Relaxed structures: CuAlTe2

The amount of Ag in CuAlTe2 was varied, by putting it in place of one Al atom in cells of 64, 40 and 16 atoms. In each cell the atoms and the lattice relaxed.

CuAlTe2 (I-42d), relaxed in r2SCAN+rVV10+SOC:
{"group": "I-42d", "cell": {"a": 6.015, "c": 11.96}, "sites": [["Al", "4b", 0, 0, 0.5], ["Cu", "4a", 0, 0, 0], ["Te", "8d", 0.2407, 0.75, 0.125]]}

Ag substituting for Al in CuAlTe2 (I-42d), 6.25% Ag, relaxed in r2SCAN:
{"group": "I-4", "cell": {"a": 12.088, "c": 24.041}, "sites": [["Ag", "2a", 0, 0, 0], ["Al", "2b", 0, 0, 0.5], ["Al", "4f", 0, 0.5, 0.0003], ["Al", "8g", 0.0008, 0.2496, 0.6246], ["Al", "8g", 0.0051, 0.751, 0.1243], ["Al", "8g", 0.2482, 0.2496, 0.2496], ["Cu", "2c", 0, 0.5, 0.25], ["Cu", "2d", 0, 0.5, 0.75], ["Cu", "4e", 0, 0, 0.2493], ["Cu", "8g", 0.0013, 0.7492, 0.3749], ["Cu", "8g", 0.0027, 0.2516, 0.8742], ["Cu", "8g", 0.2492, 0.2495, 0.4989], ["Te", "8g", 0.119, 0.3745, 0.3118], ["Te", "8g", 0.1205, 0.8756, 0.8135], ["Te", "8g", 0.1207, 0.875, 0.3123], ["Te", "8g", 0.1222, 0.3767, 0.8117], ["Te", "8g", 0.1234, 0.1291, 0.4372], ["Te", "8g", 0.1247, 0.63, 0.9375], ["Te", "8g", 0.1264, 0.6284, 0.4375], ["Te", "8g", 0.1281, 0.135, 0.9356]]}

Ag substituting for Al in CuAlTe2 (I-42d), 6.25% Ag, relaxed in PBEsol:
{"group": "I-4", "cell": {"a": 11.991, "c": 23.897}, "sites": [["Ag", "2a", 0, 0, 0], ["Al", "2b", 0, 0, 0.5], ["Al", "4f", 0, 0.5, 0.0003], ["Al", "8g", 0.0006, 0.2494, 0.6245], ["Al", "8g", 0.0053, 0.7517, 0.1241], ["Al", "8g", 0.2482, 0.2496, 0.2495], ["Cu", "2c", 0, 0.5, 0.25], ["Cu", "2d", 0, 0.5, 0.75], ["Cu", "4e", 0, 0, 0.2493], ["Cu", "8g", 0.0013, 0.7492, 0.3748], ["Cu", "8g", 0.0025, 0.2518, 0.8743], ["Cu", "8g", 0.2491, 0.2493, 0.4992], ["Te", "8g", 0.1174, 0.3747, 0.3119], ["Te", "8g", 0.1182, 0.8755, 0.8136], ["Te", "8g", 0.1186, 0.875, 0.3123], ["Te", "8g", 0.1202, 0.3766, 0.8117], ["Te", "8g", 0.1233, 0.1315, 0.4373], ["Te", "8g", 0.1247, 0.6321, 0.9376], ["Te", "8g", 0.1265, 0.6304, 0.4374], ["Te", "8g", 0.1266, 0.136, 0.9365]]}

Ag substituting for Al in CuAlTe2 (I-42d), 6.25% Ag, relaxed in HSE06:
{"group": "I-4", "cell": {"a": 12.151, "c": 24.01}, "sites": [["Ag", "2c", 0, 0.5, 0.25], ["Al", "2d", 0, 0.5, 0.75], ["Al", "4e", 0, 0, 0.2503], ["Al", "8g", 0.0007, 0.7496, 0.8747], ["Al", "8g", 0.0048, 0.2506, 0.3743], ["Al", "8g", 0.2482, 0.7498, 0.4994], ["Cu", "2a", 0, 0, 0], ["Cu", "2b", 0, 0, 0.5], ["Cu", "4f", 0, 0.5, 0.0008], ["Cu", "8g", 0.0012, 0.2493, 0.6248], ["Cu", "8g", 0.0023, 0.7514, 0.1243], ["Cu", "8g", 0.2486, 0.7489, 0.7491], ["Te", "8g", 0.1212, 0.8745, 0.5617], ["Te", "8g", 0.1228, 0.3758, 0.0635], ["Te", "8g", 0.1229, 0.3751, 0.5623], ["Te", "8g", 0.1234, 0.6268, 0.6872], ["Te", "8g", 0.1237, 0.1242, 0.9383], ["Te", "8g", 0.1247, 0.1276, 0.1875], ["Te", "8g", 0.126, 0.1263, 0.6874], ["Te", "8g", 0.129, 0.6338, 0.1857]]}

Ag substituting for Al in CuAlTe2 (I-42d), 10% Ag, relaxed in r2SCAN:
{"group": "I-4", "cell": {"a": 13.516, "c": 12.022}, "sites": [["Ag", "2a", 0, 0, 0], ["Al", "2d", 0, 0.5, 0.75], ["Al", "8g", 0.102, 0.7004, 0.4986], ["Al", "8g", 0.1033, 0.198, 0.2507], ["Cu", "2b", 0, 0, 0.5], ["Cu", "2c", 0, 0.5, 0.25], ["Cu", "8g", 0.098, 0.7006, 0.9976], ["Cu", "8g", 0.0987, 0.2022, 0.7482], ["Te", "8g", 0.0469, 0.3507, 0.1262], ["Te", "8g", 0.0489, 0.8418, 0.8699], ["Te", "8g", 0.0514, 0.8536, 0.3744], ["Te", "8g", 0.0524, 0.349, 0.6228], ["Te", "8g", 0.2433, 0.7534, 0.123]]}

Ag substituting for Al in CuAlTe2 (I-42d), 10% Ag, relaxed in PBEsol:
{"group": "I-4", "cell": {"a": 13.407, "c": 11.942}, "sites": [["Ag", "2a", 0, 0, 0], ["Al", "2d", 0, 0.5, 0.75], ["Al", "8g", 0.1019, 0.7007, 0.4987], ["Al", "8g", 0.1033, 0.1975, 0.2501], ["Cu", "2b", 0, 0, 0.5], ["Cu", "2c", 0, 0.5, 0.25], ["Cu", "8g", 0.0979, 0.7003, 0.9983], ["Cu", "8g", 0.099, 0.2022, 0.7484], ["Te", "8g", 0.0456, 0.3515, 0.1263], ["Te", "8g", 0.0472, 0.8415, 0.8717], ["Te", "8g", 0.0522, 0.8555, 0.374], ["Te", "8g", 0.0541, 0.3481, 0.6229], ["Te", "8g", 0.2419, 0.7539, 0.1233]]}

Ag substituting for Al in CuAlTe2 (I-42d), 10% Ag, relaxed in HSE06:
{"group": "I-4", "cell": {"a": 13.588, "c": 11.989}, "sites": [["Ag", "2a", 0, 0, 0], ["Al", "2d", 0, 0.5, 0.75], ["Al", "8g", 0.1022, 0.7011, 0.4986], ["Al", "8g", 0.1029, 0.1985, 0.2497], ["Cu", "2b", 0, 0, 0.5], ["Cu", "2c", 0, 0.5, 0.25], ["Cu", "8g", 0.0986, 0.6989, 0.9972], ["Cu", "8g", 0.0991, 0.2017, 0.7495], ["Te", "8g", 0.0487, 0.3505, 0.1255], ["Te", "8g", 0.0498, 0.3488, 0.6239], ["Te", "8g", 0.0504, 0.8522, 0.3738], ["Te", "8g", 0.0504, 0.842, 0.8709], ["Te", "8g", 0.2449, 0.7518, 0.123]]}

Ag substituting for Al in CuAlTe2 (I-42d), 25% Ag, relaxed in r2SCAN:
16
Lattice="-3.0205 3.0055 6.099 3.0205 -3.0055 6.099 6.0119 5.9816 0" pbc="T T T"
Ag 3.013 -0.007 3.07
Cu -0.007 2.998 3.107
Te 4.526 4.428 4.537
Te 1.472 1.608 4.646
Al -0.038 0.053 6.104
Cu 3.018 3.017 6.094
Al 0.024 5.943 6.104
Cu 2.979 8.961 6.094
Te 1.561 -1.481 7.611
Te 4.466 1.466 7.611
Te 1.624 4.511 7.591
Te 4.374 7.467 7.591
Al 6.019 2.983 9.127
Cu 2.999 5.989 9.113
Te 4.492 4.544 10.636
Te 1.534 1.383 10.745

Ag substituting for Al in CuAlTe2 (I-42d), 25% Ag, relaxed in PBEsol:
16
Lattice="-2.9975 2.9829 6.0474 2.9975 -2.9829 6.0474 5.9589 5.9294 0" pbc="T T T"
Ag 2.989 -0.009 3.054
Cu -0.009 2.974 3.067
Te 4.489 4.371 4.502
Te 1.475 1.612 4.588
Cu 3 2.993 6.045
Cu 2.941 8.884 6.045
Al -0.032 0.063 6.054
Al 0.014 5.885 6.054
Te 1.575 -1.469 7.542
Te 4.402 1.451 7.542
Te 1.614 4.455 7.543
Te 4.327 7.422 7.543
Al 5.968 2.956 9.049
Cu 2.97 5.938 9.042
Te 4.449 4.523 10.55
Te 1.505 1.352 10.635

Ag substituting for Al in CuAlTe2 (I-42d), 25% Ag, relaxed in r2SCAN+rVV10+SOC:
16
Lattice="-3.0037 2.9885 6.0713 3.0037 -2.9885 6.0713 5.9885 5.9579 0" pbc="T T T"
Ag 2.999 -0.005 3.056
Cu -0.005 2.984 3.082
Te 4.509 4.408 4.518
Te 1.467 1.604 4.623
Al -0.044 0.058 6.078
Cu 3.015 2.999 6.064
Al 0.035 5.909 6.078
Te 1.554 -1.469 7.575
Te 4.444 1.46 7.575
Te 1.629 4.484 7.562
Te 4.35 7.442 7.562
Al 5.993 2.974 9.084
Cu 2.99 5.963 9.079
Te 4.473 4.529 10.589
Te 1.527 1.375 10.694
Cu 5.968 5.938 12.135
